Relaxed structures: Ti4PbSiN2

In Ti4PbSiN2, every Ti atom was replaced by V, Zr or Sn. Each began in the structure of Ti4PbSiN2, and the atoms and the lattice relaxed within its symmetry.

Ti4PbSiN2 (P2/m), relaxed in r2SCAN (our DFT code):
{"group": "P2/m", "cell": {"a": 5.347, "b": 3.039, "c": 7.306, "beta": 110.87}, "sites": [["N", "1c", 0, 0, 0.5], ["N", "1h", 0.5, 0.5, 0.5], ["Pb", "1e", 0.5, 0.5, 0], ["Si", "1a", 0, 0, 0], ["Ti", "2m", 0.4038, 0, 0.6531], ["Ti", "2n", 0.0844, 0.5, 0.3208]]}

Ti4PbSiN2 (P2/m), relaxed in TM (VASP):
{"group": "P2/m", "cell": {"a": 5.306, "b": 3.028, "c": 7.334, "beta": 111.07}, "sites": [["N", "1c", 0, 0, 0.5], ["N", "1h", 0.5, 0.5, 0.5], ["Pb", "1e", 0.5, 0.5, 0], ["Si", "1a", 0, 0, 0], ["Ti", "2m", 0.4079, 0, 0.6559], ["Ti", "2n", 0.0815, 0.5, 0.3206]]}

Ti4PbSiN2 (P2/m), relaxed in HISS (our DFT code):
{"group": "P2/m", "cell": {"a": 5.271, "b": 2.999, "c": 7.239, "beta": 109.78}, "sites": [["N", "1c", 0, 0, 0.5], ["N", "1h", 0.5, 0.5, 0.5], ["Pb", "1e", 0.5, 0.5, 0], ["Si", "1a", 0, 0, 0], ["Ti", "2m", 0.3988, 0, 0.6528], ["Ti", "2n", 0.0877, 0.5, 0.319]]}

Ti4PbSiN2 (P2/m), relaxed in HSE06 (our DFT code):
{"group": "P2/m", "cell": {"a": 5.291, "b": 3.015, "c": 7.256, "beta": 109.62}, "sites": [["N", "1c", 0, 0, 0.5], ["N", "1h", 0.5, 0.5, 0.5], ["Pb", "1e", 0.5, 0.5, 0], ["Si", "1a", 0, 0, 0], ["Ti", "2m", 0.3989, 0, 0.653], ["Ti", "2n", 0.0889, 0.5, 0.3205]]}

Ti4PbSiN2 (P2/m), relaxed in WC (SIESTA):
{"group": "P2/m", "cell": {"a": 5.347, "b": 3.076, "c": 7.022, "beta": 107.5}, "sites": [["N", "1f", 0, 0.5, 0.5], ["N", "1g", 0.5, 0, 0.5], ["Pb", "1e", 0.5, 0.5, 0], ["Si", "1a", 0, 0, 0], ["Ti", "2m", 0.2262, 0, 0.6548], ["Ti", "2n", 0.2602, 0.5, 0.3285]]}

V4PbSiN2 (P2/m), relaxed in r2SCAN (our DFT code):
{"group": "P2/m", "cell": {"a": 5.343, "b": 3.049, "c": 6.547, "beta": 107.3}, "sites": [["N", "1f", 0, 0.5, 0.5], ["N", "1g", 0.5, 0, 0.5], ["Pb", "1e", 0.5, 0.5, 0], ["Si", "1a", 0, 0, 0], ["V", "2m", 0.2147, 0, 0.6412], ["V", "2n", 0.2683, 0.5, 0.34]]}

Zr4PbSiN2 (P2/m), relaxed in r2SCAN (our DFT code):
{"group": "P2/m", "cell": {"a": 5.673, "b": 3.288, "c": 7.628, "beta": 107.38}, "sites": [["N", "1c", 0, 0, 0.5], ["N", "1h", 0.5, 0.5, 0.5], ["Pb", "1e", 0.5, 0.5, 0], ["Si", "1a", 0, 0, 0], ["Zr", "2m", 0.3916, 0, 0.6603], ["Zr", "2n", 0.0957, 0.5, 0.3095]]}

Zr4PbSiN2 (P2/m), relaxed in HSE06 (our DFT code):
{"group": "P2/m", "cell": {"a": 5.649, "b": 3.269, "c": 7.606, "beta": 107.55}, "sites": [["N", "1c", 0, 0, 0.5], ["N", "1h", 0.5, 0.5, 0.5], ["Pb", "1e", 0.5, 0.5, 0], ["Si", "1a", 0, 0, 0], ["Zr", "2m", 0.393, 0, 0.6602], ["Zr", "2n", 0.0954, 0.5, 0.3117]]}

Sn4PbSiN2 (P2/m), unstable to distortion according to a learned potential, relaxed in r2SCAN (our DFT code):
{"group": "P2/m", "cell": {"a": 5.658, "b": 3.32, "c": 8.749, "beta": 103.66}, "sites": [["N", "1c", 0, 0, 0.5], ["N", "1h", 0.5, 0.5, 0.5], ["Pb", "1e", 0.5, 0.5, 0], ["Si", "1a", 0, 0, 0], ["Sn", "2m", 0.3761, 0, 0.6563], ["Sn", "2n", 0.0969, 0.5, 0.3038]]}

Sn4PbSiN2 (P2/m), unstable to distortion according to a learned potential, relaxed in TM (VASP):
{"group": "P2/m", "cell": {"a": 5.561, "b": 3.306, "c": 8.545, "beta": 101.94}, "sites": [["N", "1c", 0, 0, 0.5], ["N", "1h", 0.5, 0.5, 0.5], ["Pb", "1e", 0.5, 0.5, 0], ["Si", "1a", 0, 0, 0], ["Sn", "2m", 0.3731, 0, 0.6617], ["Sn", "2n", 0.105, 0.5, 0.3013]]}

Sn4PbSiN2 (P2/m), unstable to distortion according to a learned potential, relaxed in HISS (our DFT code):
{"group": "P2/m", "cell": {"a": 5.551, "b": 3.308, "c": 8.799, "beta": 105.47}, "sites": [["N", "1c", 0, 0, 0.5], ["N", "1h", 0.5, 0.5, 0.5], ["Pb", "1e", 0.5, 0.5, 0], ["Si", "1a", 0, 0, 0], ["Sn", "2m", 0.383, 0, 0.6566], ["Sn", "2n", 0.0919, 0.5, 0.3057]]}

Sn4PbSiN2 (P2/m), unstable to distortion according to a learned potential, relaxed in HSE06 (our DFT code):
{"group": "P2/m", "cell": {"a": 5.593, "b": 3.331, "c": 8.814, "beta": 105.68}, "sites": [["N", "1c", 0, 0, 0.5], ["N", "1h", 0.5, 0.5, 0.5], ["Pb", "1e", 0.5, 0.5, 0], ["Si", "1a", 0, 0, 0], ["Sn", "2m", 0.386, 0, 0.658], ["Sn", "2n", 0.0903, 0.5, 0.3065]]}

Sn4PbSiN2 (P2/m), unstable to distortion according to a learned potential, relaxed in WC (SIESTA):
{"group": "P2/m", "cell": {"a": 5.674, "b": 3.34, "c": 8.688, "beta": 103.74}, "sites": [["N", "1c", 0, 0, 0.5], ["N", "1h", 0.5, 0.5, 0.5], ["Pb", "1e", 0.5, 0.5, 0], ["Si", "1a", 0, 0, 0], ["Sn", "2m", 0.3838, 0, 0.6625], ["Sn", "2n", 0.0966, 0.5, 0.3072]]}

Zr4PbSiN2 (P2/m), held on the lattice of Ti4PbSiN2, relaxed in PBEsol (our DFT code):
{"group": "P2/m", "cell": {"a": 5.315, "b": 3.03, "c": 7.113, "beta": 108.71}, "sites": [["N", "1f", 0, 0.5, 0.5], ["N", "1g", 0.5, 0, 0.5], ["Pb", "1e", 0.5, 0.5, 0], ["Si", "1a", 0, 0, 0], ["Zr", "2m", 0.2408, 0, 0.6717], ["Zr", "2n", 0.2464, 0.5, 0.3085]]}

Zr4PbSiN2 (P2/m), held on the lattice of Ti4PbSiN2, relaxed in r2SCAN (our DFT code):
{"group": "P2/m", "cell": {"a": 5.347, "b": 3.039, "c": 7.306, "beta": 110.86}, "sites": [["N", "1c", 0, 0, 0.5], ["N", "1h", 0.5, 0.5, 0.5], ["Pb", "1e", 0.5, 0.5, 0], ["Si", "1a", 0, 0, 0], ["Zr", "2m", 0.4116, 0, 0.669], ["Zr", "2n", 0.0767, 0.5, 0.3041]]}

Zr4PbSiN2 (P2/m), held on the lattice of Ti4PbSiN2, relaxed in HSE06 (our DFT code):
{"group": "P2/m", "cell": {"a": 5.291, "b": 3.015, "c": 7.255, "beta": 109.63}, "sites": [["N", "1c", 0, 0, 0.5], ["N", "1h", 0.5, 0.5, 0.5], ["Pb", "1e", 0.5, 0.5, 0], ["Si", "1a", 0, 0, 0], ["Zr", "2m", 0.4056, 0, 0.6685], ["Zr", "2n", 0.0829, 0.5, 0.3046]]}
